Relaxed structures: Ti2CSb

Films of Ti2CSb with (11-20) faces were cut to different thicknesses. Each has the bulk's composition, and bare surfaces. Indices refer to the conventional cell of the ordered crystal (R-3m). The in-plane lattice was held at the bulk's, and all atoms relaxed.

Ti2CSb (R-3m), relaxed in PBEsol:
{"group": "R-3m", "cell": {"a": 3.198, "c": 20.052}, "sites": [["C", "3a", 0, 0, 0], ["Sb", "3b", 0, 0, 0.5], ["Ti", "6c", 0, 0, 0.2805]]}

Ti2CSb (R-3m), relaxed in r2SCAN+rVV10:
{"group": "R-3m", "cell": {"a": 3.225, "c": 20.062}, "sites": [["C", "3a", 0, 0, 0], ["Sb", "3b", 0, 0, 0.5], ["Ti", "6c", 0, 0, 0.2804]]}

The (11-20) surface of Ti2CSb (R-3m), 4.8 Å film, relaxed in r2SCAN:
12
Lattice="6.9653 -0.0124 0 -1.4915 5.3984 0 0 0 16.1984" pbc="T T F"
Sb 3.483 -0.006 6.112
Ti 0.766 1.275 6.612
Ti 4.708 4.111 6.612
C -0.746 2.699 6.662
C 0 0 8.099
Ti 5.345 1.479 8.099
Sb 2.737 2.693 8.099
Ti 0.129 3.907 8.099
C -0.746 2.699 9.536
Ti 0.766 1.275 9.587
Ti 4.708 4.111 9.587
Sb 3.483 -0.006 10.086

The (11-20) surface of Ti2CSb (R-3m), 4.8 Å film, relaxed in PBEsol:
12
Lattice="6.9343 0.0003 0 -1.4751 5.3391 0 0 0 16.1984" pbc="T T F"
Sb 3.467 0 6.198
Ti 0.769 1.271 6.634
Ti 4.691 4.068 6.634
C -0.738 2.67 6.654
C 0 0 8.099
Ti 5.336 1.468 8.099
Sb 2.73 2.67 8.099
Ti 0.123 3.872 8.099
C -0.738 2.67 9.544
Ti 0.769 1.271 9.564
Ti 4.691 4.068 9.564
Sb 3.467 0 10

The (11-20) surface of Ti2CSb (R-3m), 4.8 Å film, relaxed in r2SCAN+rVV10:
12
Lattice="6.9416 -0.0139 0 -1.4876 5.3842 0 0 0 16.1984" pbc="T T F"
Sb 3.471 -0.007 6.117
Ti 0.764 1.266 6.604
Ti 4.69 4.104 6.604
C -0.744 2.692 6.663
C 0 0 8.099
Ti 5.324 1.473 8.099
Sb 2.727 2.685 8.099
Ti 0.13 3.897 8.099
C -0.744 2.692 9.536
Ti 0.764 1.266 9.594
Ti 4.69 4.104 9.594
Sb 3.471 -0.007 10.082

The (11-20) surface of Ti2CSb (R-3m), 6.4 Å film, relaxed in r2SCAN:
16
Lattice="6.9653 -0.0124 0 -1.4915 5.3984 0 0 0 17.7975" pbc="T T F"
Sb 3.483 -0.006 6.207
Ti 0.734 1.234 6.594
Ti 4.74 4.152 6.594
C -0.746 2.699 6.678
Sb 2.737 2.693 7.859
C 0 0 8.103
Ti 5.377 1.48 8.083
Ti 0.097 3.906 8.083
Ti 0.843 1.206 9.714
C -0.746 2.699 9.695
Ti 4.631 4.18 9.714
Sb 3.483 -0.006 9.938
C 0 0 11.12
Ti 5.485 1.453 11.203
Ti -0.012 3.933 11.203
Sb 2.737 2.693 11.591

The (11-20) surface of Ti2CSb (R-3m), 6.4 Å film, relaxed in PBEsol:
16
Lattice="6.9343 0.0003 0 -1.4751 5.3391 0 0 0 17.7975" pbc="T T F"
Sb 3.467 0 6.273
Ti 0.745 1.243 6.639
Ti 4.714 4.097 6.639
C -0.738 2.67 6.675
Sb 2.73 2.67 7.918
C 0 0 8.109
Ti 5.362 1.472 8.102
Ti 0.097 3.867 8.102
Ti 0.835 1.198 9.696
C -0.738 2.67 9.689
Ti 4.624 4.142 9.696
Sb 3.467 0 9.879
C 0 0 11.122
Ti 5.452 1.427 11.158
Ti 0.007 3.912 11.158
Sb 2.73 2.67 11.525

The (11-20) surface of Ti2CSb (R-3m), 6.4 Å film, relaxed in r2SCAN+rVV10:
16
Lattice="6.9416 -0.0139 0 -1.4876 5.3842 0 0 0 17.7975" pbc="T T F"
Sb 3.471 -0.007 6.213
Ti 0.736 1.229 6.594
Ti 4.718 4.142 6.594
C -0.744 2.692 6.677
Sb 2.727 2.685 7.873
C 0 0 8.104
Ti 5.355 1.475 8.085
Ti 0.099 3.896 8.085
Ti 0.843 1.204 9.712
C -0.744 2.692 9.694
Ti 4.611 4.167 9.712
Sb 3.471 -0.007 9.925
C 0 0 11.12
Ti 5.462 1.45 11.203
Ti -0.008 3.921 11.203
Sb 2.727 2.685 11.585

The (11-20) surface of Ti2CSb (R-3m), 8.0 Å film, relaxed in r2SCAN:
20
Lattice="6.9653 -0.0124 0 -1.4915 5.3984 0 0 0 19.3967" pbc="T T F"
Sb 3.483 -0.006 6.11
Ti 0.738 1.213 6.577
Ti 4.736 4.173 6.577
C -0.746 2.699 6.678
Sb 2.737 2.693 7.84
C 0 0 8.103
Ti 5.374 1.489 8.076
Ti 0.099 3.897 8.076
Sb 3.483 -0.006 9.698
Ti 0.812 1.188 9.698
C -0.746 2.699 9.698
Ti 4.662 4.198 9.698
C 0 0 11.293
Ti 5.374 1.489 11.321
Ti 0.099 3.897 11.321
Sb 2.737 2.693 11.556
C -0.746 2.699 12.718
Ti 0.738 1.213 12.82
Ti 4.736 4.173 12.82
Sb 3.483 -0.006 13.287

The (11-20) surface of Ti2CSb (R-3m), 8.0 Å film, relaxed in PBEsol:
20
Lattice="6.9343 0.0003 0 -1.4751 5.3391 0 0 0 19.3967" pbc="T T F"
Sb 3.467 0 6.218
Ti 0.75 1.227 6.642
Ti 4.71 4.113 6.642
C -0.738 2.67 6.688
Sb 2.73 2.67 7.924
C 0 0 8.121
Ti 5.364 1.474 8.103
Ti 0.095 3.865 8.103
Sb 3.467 0 9.698
Ti 0.811 1.187 9.698
C -0.738 2.67 9.698
Ti 4.648 4.152 9.698
C 0 0 11.276
Ti 5.364 1.474 11.293
Ti 0.095 3.865 11.293
Sb 2.73 2.67 11.472
C -0.738 2.67 12.709
Ti 0.75 1.227 12.755
Ti 4.71 4.113 12.755
Sb 3.467 0 13.178

The (11-20) surface of Ti2CSb (R-3m), 8.0 Å film, relaxed in r2SCAN+rVV10:
20
Lattice="6.9416 -0.0139 0 -1.4876 5.3842 0 0 0 19.3967" pbc="T T F"
Sb 3.471 -0.007 6.118
Ti 0.743 1.212 6.581
Ti 4.711 4.158 6.581
C -0.744 2.692 6.679
Sb 2.727 2.685 7.867
C 0 0 8.103
Ti 5.354 1.482 8.078
Ti 0.1 3.889 8.078
Sb 3.471 -0.007 9.698
Ti 0.812 1.186 9.698
C -0.744 2.692 9.698
Ti 4.642 4.184 9.698
C 0 0 11.293
Ti 5.354 1.482 11.318
Ti 0.1 3.889 11.318
Sb 2.727 2.685 11.53
C -0.744 2.692 12.718
Ti 0.743 1.212 12.816
Ti 4.711 4.158 12.816
Sb 3.471 -0.007 13.279

The (11-20) surface of Ti2CSb (R-3m), 9.6 Å film, relaxed in r2SCAN:
24
Lattice="6.9653 -0.0124 0 -1.4915 5.3984 0 0 0 20.9959" pbc="T T F"
Sb 3.483 -0.006 6.116
Ti 0.732 1.221 6.577
Ti 4.741 4.165 6.577
C -0.746 2.699 6.663
Sb 2.737 2.693 7.805
C 0 0 8.091
Ti 5.376 1.49 8.07
Ti 0.097 3.896 8.07
Sb 3.483 -0.006 9.725
Ti 0.792 1.193 9.694
C -0.746 2.699 9.692
Ti 4.682 4.193 9.694
C 0 0 11.304
Ti 5.428 1.494 11.301
Sb 2.737 2.693 11.271
Ti 0.046 3.892 11.301
Ti 0.843 1.196 12.926
C -0.746 2.699 12.905
Ti 4.631 4.19 12.926
Sb 3.483 -0.006 13.19
C 0 0 14.332
Ti 5.487 1.466 14.419
Ti -0.013 3.92 14.419
Sb 2.737 2.693 14.88

The (11-20) surface of Ti2CSb (R-3m), 9.6 Å film, relaxed in PBEsol:
24
Lattice="6.9343 0.0003 0 -1.4751 5.3391 0 0 0 20.9959" pbc="T T F"
Sb 3.467 0 6.218
Ti 0.745 1.229 6.647
Ti 4.714 4.11 6.647
C -0.738 2.67 6.688
Sb 2.73 2.67 7.891
C 0 0 8.122
Ti 5.363 1.479 8.108
Ti 0.096 3.86 8.108
Sb 3.467 0 9.715
Ti 0.795 1.185 9.704
C -0.738 2.67 9.703
Ti 4.664 4.155 9.704
C 0 0 11.293
Ti 5.402 1.485 11.292
Sb 2.73 2.67 11.281
Ti 0.057 3.854 11.292
Ti 0.833 1.191 12.888
C -0.738 2.67 12.874
Ti 4.626 4.149 12.888
Sb 3.467 0 13.105
C 0 0 14.308
Ti 5.452 1.441 14.349
Ti 0.007 3.899 14.349
Sb 2.73 2.67 14.778

The (11-20) surface of Ti2CSb (R-3m), 9.6 Å film, relaxed in r2SCAN+rVV10:
24
Lattice="6.9416 -0.0139 0 -1.4876 5.3842 0 0 0 20.9959" pbc="T T F"
Sb 3.471 -0.007 6.127
Ti 0.737 1.218 6.581
Ti 4.717 4.153 6.581
C -0.744 2.692 6.666
Sb 2.727 2.685 7.832
C 0 0 8.093
Ti 5.355 1.484 8.074
Ti 0.099 3.886 8.074
Sb 3.471 -0.007 9.725
Ti 0.792 1.191 9.695
C -0.744 2.692 9.692
Ti 4.662 4.18 9.695
C 0 0 11.303
Ti 5.406 1.488 11.301
Sb 2.727 2.685 11.27
Ti 0.048 3.883 11.301
Ti 0.843 1.194 12.922
C -0.744 2.692 12.903
Ti 4.611 4.176 12.922
Sb 3.471 -0.007 13.164
C 0 0 14.33
Ti 5.46 1.461 14.415
Ti -0.006 3.91 14.415
Sb 2.727 2.685 14.869
